Relaxed structures: PtSe2

In PtSe2, every Se atom was replaced by S or Te. Each began in the structure of PtSe2, and the atoms and the lattice relaxed within its symmetry.

PtS2 (P-3m1), relaxed in rev-vdW-DF2 (VASP):
{"group": "P-3m1", "cell": {"a": 3.587, "c": 4.882}, "sites": [["Pt", "1a", 0, 0, 0], ["S", "2d", "1/3", "2/3", 0.2501]]}

PtS2 (P-3m1), held on the lattice of PtSe2, relaxed in rev-vdW-DF2 (VASP):
{"group": "P-3m1", "cell": {"a": 3.784, "c": 4.977}, "sites": [["Pt", "1a", 0, 0, 0], ["S", "2d", "1/3", "2/3", 0.2271]]}
